Orthorhombic TaW2ReSe8 from first principles

The starting structure is that of WSe2 (P6_3/mmc), with 1/4 of the W replaced by Re and 1/4 of the W replaced by Ta in one ordered arrangement.

How was it computed?
VASP relaxed the cell in PBE+D3(BJ), with PBE PAW potentials (Se, Ta_pv, W_sv, Re), a 450 eV cutoff, Gaussian smearing of 0.1 eV. That geometry also served for r2SCAN+rVV10 (VASP).

Computing times, on virtual CPUs of a shared server
Method | k-points | One run
PBE+D3(BJ) (VASP) | 9×3×5 | 2.7 min on 12 CPUs
r2SCAN+rVV10 (VASP) | 9×3×5 | 20 min on 6 CPUs
One run is the wall time to compute the 12-atom cell from scratch, at fixed geometry with those k-points, plus any analysis of its bands, orbitals and charges, which differs between methods.

The density of states is a broadened average over interpolated bands, and can be 20% or more from the value at the Fermi level itself. The spins were started parallel, and another order may lie lower. The k-mesh alone can make changes of about 3% in the density of states, so its trend here is hardly resolved.

Where are the atoms?
The crystal is orthorhombic (Pmm2). Its primitive cell in POSCAR format:
TaW2ReSe8
1.0
0 0 -3.3301
0 12.4514 0
5.7287 0 0
Se Ta W Re
8 1 2 1
Direct
0.5 0.6359 0.8338
0.5 0.1368 0.1648
0.5 0.3641 0.8338
0.5 0.8632 0.1648
0 0.6306 0.3304
0 0.1345 0.6709
0 0.3694 0.3304
0 0.8655 0.6709
0 0 0.3316
0.5 0 0.8359
0 0.5 0.6744
0.5 0.5 0.1585

What does the calculation predict?
Formation energy (eV/atom): PBE+D3(BJ) gives −0.518
Spin moment per atom (μB): PBE+D3(BJ) gives 0.02, r2SCAN+rVV10 gives 0.03
Volume per atom (Å³): PBE+D3(BJ) gives 19.79
Density of states within 0.4 eV of E_F (states/eV per atom): PBE+D3(BJ) gives 0.38, r2SCAN+rVV10 gives 0.32

It has no band gap in PBE+D3(BJ), and the states at the Fermi level are mainly Re d and W d.